Relaxed structures: In4GaP2Sb3

One point defect at a time was put into In4GaP2Sb3: P vacancy (next to 4 In); In vacancy (site 2 of 4). The perfect cell has 30 atoms. Its lattice was held, and the atoms relaxed.

In4GaP2Sb3 (P1), relaxed in r2SCAN:
30
Lattice="-1.6816 4.3886 5.9554 1.6816 8.7771 -5.9554 -11.4107 2.1943 -0.0169" pbc="T T T"
Sb -0.666 8.776 -5.06
Ga -5.748 10.972 -4.704
P -7.999 10.971 -3.939
In -1.174 6.582 -3.421
In -1.174 10.971 -3.421
Sb -3.93 6.583 -2.754
Sb -3.93 10.972 -2.754
In -8.506 8.778 -2.591
P -10.862 8.776 -1.531
P -10.862 13.165 -1.531
In -4.326 4.39 -1.085
In -4.326 8.778 -1.085
In -4.326 13.167 -1.085
Sb -6.984 4.388 -0.191
Sb -6.984 8.777 -0.191
Sb -6.984 13.165 -0.191
In -11.121 6.583 -0.135
In -11.121 10.971 -0.135
Sb -2.348 4.387 0.895
Sb -2.348 8.776 0.895
Ga -7.43 6.583 1.251
Ga -7.43 10.972 1.251
P -9.681 6.583 2.016
P -9.681 10.971 2.016
In -2.855 6.582 2.534
Sb -5.611 6.583 3.201
In -10.188 4.39 3.365
In -10.188 8.778 3.365
P -12.544 8.776 4.425
In -12.803 6.583 5.82

In4GaP2Sb3 (P1), relaxed in PBEsol:
30
Lattice="-1.6733 4.3666 5.9246 1.6733 8.7332 -5.9246 -11.352 2.1833 -0.0162" pbc="T T T"
Sb -0.655 8.731 -5.035
Ga -5.722 10.917 -4.679
P -7.963 10.917 -3.916
In -1.167 6.549 -3.396
In -1.167 10.915 -3.396
Sb -3.907 6.55 -2.742
Sb -3.907 10.917 -2.742
In -8.467 8.735 -2.586
P -10.804 8.732 -1.52
P -10.804 13.099 -1.52
In -4.305 4.368 -1.069
In -4.305 8.735 -1.069
In -4.305 13.101 -1.069
Sb -6.955 4.366 -0.195
Sb -6.955 8.733 -0.195
Sb -6.955 13.099 -0.195
In -11.055 6.55 -0.139
In -11.055 10.917 -0.139
Sb -2.329 4.365 0.89
Sb -2.329 8.731 0.89
Ga -7.395 6.55 1.245
Ga -7.395 10.917 1.245
P -9.636 6.55 2.009
P -9.636 10.917 2.008
In -2.84 6.549 2.529
Sb -5.58 6.55 3.182
In -10.14 4.368 3.338
In -10.14 8.735 3.338
P -12.477 8.732 4.404
In -12.728 6.55 5.786

In4GaP2Sb3 (P1), relaxed in r2SCAN+D3(BJ):
30
Lattice="-1.6727 4.3666 5.9227 1.6727 8.7332 -5.9227 -11.3535 2.1833 -0.0177" pbc="T T T"
Sb -0.66 8.732 -5.033
Ga -5.719 10.917 -4.68
P -7.959 10.917 -3.916
In -1.171 6.549 -3.402
In -1.171 10.915 -3.402
Sb -3.912 6.55 -2.74
Sb -3.912 10.917 -2.74
In -8.465 8.734 -2.58
P -10.808 8.732 -1.522
P -10.808 13.099 -1.522
In -4.304 4.368 -1.077
In -4.305 8.735 -1.077
In -4.305 13.101 -1.077
Sb -6.952 4.366 -0.192
Sb -6.952 8.733 -0.192
Sb -6.952 13.099 -0.192
In -11.063 6.55 -0.136
In -11.063 10.917 -0.136
Sb -2.332 4.365 0.89
Sb -2.332 8.732 0.89
Ga -7.392 6.55 1.243
Ga -7.392 10.917 1.243
P -9.632 6.55 2.007
P -9.632 10.917 2.007
In -2.844 6.549 2.521
Sb -5.584 6.55 3.183
In -10.137 4.368 3.343
In -10.137 8.734 3.343
P -12.48 8.732 4.4
In -12.735 6.55 5.787

A neutral P vacancy (next to 4 In) in In4GaP2Sb3 (P1), 30-atom cell, relaxed in r2SCAN:
29
Lattice="-1.6816 4.3886 5.9554 1.6816 8.7771 -5.9554 -11.4107 2.1943 -0.0169" pbc="T T T"
Sb -0.791 9.151 -4.858
Ga -5.724 10.925 -4.685
P -8.067 10.896 -4.123
In -1.197 6.753 -3.492
Sb -3.932 6.539 -2.761
Sb -3.674 11.053 -2.829
In -8.489 8.798 -2.653
In -0.444 11.289 -2.745
P -10.867 8.688 -1.62
In -4.33 8.858 -1.249
In -4.311 4.343 -1.031
In -4.367 13.141 -1.047
Sb -6.962 8.759 -0.252
Sb -7.119 13.146 -0.313
Sb -6.981 4.361 -0.174
In -11.15 6.547 -0.137
In -11.201 10.522 0.088
Sb -2.415 8.9 0.825
Sb -2.334 4.348 0.982
Ga -7.427 6.576 1.246
Ga -7.402 10.956 1.189
P -9.685 6.558 1.998
P -9.641 10.923 2.04
In -2.847 6.654 2.477
In -10.464 4.284 3.221
Sb -5.604 6.57 3.198
In -10.192 8.71 3.396
P -12.569 8.791 4.395
In -1.674 4.333 5.689

A neutral P vacancy (next to 4 In) in In4GaP2Sb3 (P1), 30-atom cell, relaxed in PBEsol:
29
Lattice="-1.6733 4.3666 5.9246 1.6733 8.7332 -5.9246 -11.352 2.1833 -0.0162" pbc="T T T"
Sb -0.826 9.192 -4.793
Ga -5.69 10.868 -4.658
P -8.033 10.842 -4.099
In -1.187 6.734 -3.512
Sb -3.593 10.997 -2.856
Sb -3.9 6.484 -2.751
In -8.461 8.74 -2.653
In -0.396 11.225 -2.564
P -10.827 8.634 -1.629
In -4.31 8.819 -1.266
In -4.285 4.307 -0.997
In -4.326 13.049 -1.039
Sb -6.93 8.713 -0.267
Sb -7.073 13.081 -0.315
Sb -6.958 4.341 -0.186
In -11.109 6.521 -0.134
In -11.131 10.535 0.005
Sb -2.406 8.851 0.797
Sb -2.327 4.236 1.027
Ga -7.393 6.545 1.244
Ga -7.364 10.898 1.185
P -9.648 6.517 1.993
P -9.605 10.872 2.002
In -2.815 6.599 2.443
In -10.407 4.251 3.216
Sb -5.561 6.533 3.174
In -10.155 8.676 3.352
P -12.508 8.753 4.375
In -1.701 4.354 5.706

A neutral P vacancy (next to 4 In) in In4GaP2Sb3 (P1), 30-atom cell, relaxed in r2SCAN+D3(BJ):
29
Lattice="-1.6727 4.3666 5.9227 1.6727 8.7332 -5.9227 -11.3535 2.1833 -0.0177" pbc="T T T"
Sb -0.797 9.131 -4.82
Ga -5.695 10.869 -4.66
P -8.032 10.841 -4.107
In -1.191 6.722 -3.485
Sb -3.643 11.002 -2.828
Sb -3.909 6.496 -2.748
In -0.432 11.227 -2.673
In -8.448 8.749 -2.65
P -10.814 8.641 -1.62
In -4.312 8.815 -1.247
In -4.286 4.317 -1.005
In -4.343 13.07 -1.034
Sb -6.931 8.713 -0.255
Sb -7.085 13.082 -0.318
Sb -6.951 4.342 -0.178
In -11.091 6.517 -0.134
In -11.13 10.506 0.044
Sb -2.395 8.859 0.804
Sb -2.316 4.304 0.997
Ga -7.393 6.543 1.246
Ga -7.361 10.903 1.182
P -9.64 6.515 1.997
P -9.594 10.869 2.016
In -2.825 6.624 2.459
In -10.432 4.247 3.211
Sb -5.57 6.54 3.178
In -10.147 8.668 3.367
P -12.507 8.747 4.375
In -1.68 4.306 5.661

A neutral In vacancy (site 2 of 4) in In4GaP2Sb3 (P1), 30-atom cell, relaxed in r2SCAN:
29
Lattice="-1.6816 4.3886 5.9554 1.6816 8.7771 -5.9554 -11.4107 2.1943 -0.0169" pbc="T T T"
Sb -0.758 8.785 -5.151
Ga -5.833 10.889 -4.755
P -7.973 11.029 -3.806
In -1.169 6.603 -3.42
In -0.907 10.966 -3.326
Sb -3.841 10.94 -2.863
Sb -3.95 6.598 -2.807
In -8.494 8.795 -2.646
P -10.829 4.388 -1.461
P -10.852 8.787 -1.537
P -10.576 13.171 -1.398
In -4.535 13.127 -1.185
In -4.361 4.398 -1.053
In -4.325 8.801 -1.104
Sb -7.362 13.142 -0.513
Sb -7.011 4.402 -0.153
Sb -6.984 8.784 -0.22
In -11.033 6.608 -0.058
In -11.104 10.985 -0.125
In -11.064 2.174 -0.022
Sb -2.317 4.397 0.892
Sb -2.36 8.759 0.897
Ga -7.484 11.014 1.17
Ga -7.496 6.621 1.289
P -9.689 10.95 2.04
P -9.674 6.553 2.114
In -2.82 6.562 2.613
Sb -5.609 6.603 3.196
In -10.165 8.734 3.351

A neutral In vacancy (site 2 of 4) in In4GaP2Sb3 (P1), 30-atom cell, relaxed in PBEsol:
29
Lattice="-1.6733 4.3666 5.9246 1.6733 8.7332 -5.9246 -11.352 2.1833 -0.0162" pbc="T T T"
Sb -0.761 8.737 -5.136
Ga -5.804 10.784 -4.764
P -7.915 10.995 -3.745
In -1.153 6.576 -3.392
In -0.874 10.909 -3.299
Sb -3.811 10.875 -2.873
Sb -3.927 6.577 -2.813
In -8.445 8.751 -2.63
P -10.781 8.739 -1.51
P -10.761 4.367 -1.43
P -10.452 13.107 -1.382
In -4.544 13.043 -1.195
In -4.351 4.402 -1.06
In -4.306 8.765 -1.102
Sb -7.429 13.076 -0.663
Sb -6.95 8.74 -0.201
Sb -6.981 4.375 -0.13
In -11.04 10.936 -0.118
In -10.997 2.158 0.002
In -10.969 6.578 -0.035
Sb -2.307 4.375 0.887
Sb -2.343 8.716 0.897
Ga -7.446 11.012 1.118
Ga -7.487 6.592 1.3
P -9.629 10.896 2.041
P -9.647 6.473 2.167
In -2.797 6.53 2.612
Sb -5.579 6.571 3.188
In -10.107 8.692 3.338

A neutral In vacancy (site 2 of 4) in In4GaP2Sb3 (P1), 30-atom cell, relaxed in r2SCAN+D3(BJ):
29
Lattice="-1.6727 4.3666 5.9227 1.6727 8.7332 -5.9227 -11.3535 2.1833 -0.0177" pbc="T T T"
Sb -0.76 8.736 -5.135
Ga -5.806 10.825 -4.738
P -7.93 10.997 -3.76
In -1.166 6.57 -3.399
In -0.872 10.907 -3.31
Sb -3.809 10.877 -2.863
Sb -3.936 6.572 -2.804
In -8.451 8.756 -2.634
P -10.796 8.742 -1.525
P -10.773 4.368 -1.445
P -10.47 13.11 -1.381
In -4.532 13.052 -1.197
In -4.307 8.76 -1.098
In -4.343 4.384 -1.05
Sb -7.378 13.076 -0.561
Sb -6.954 8.737 -0.215
Sb -6.978 4.381 -0.147
In -11.043 10.932 -0.123
In -11.003 2.168 -0.009
In -10.97 6.576 -0.048
Sb -2.302 4.379 0.886
Sb -2.345 8.716 0.891
Ga -7.455 10.97 1.146
Ga -7.469 6.588 1.289
P -9.642 10.893 2.037
P -9.633 6.49 2.131
In -2.804 6.53 2.603
Sb -5.582 6.573 3.178
In -10.113 8.683 3.333
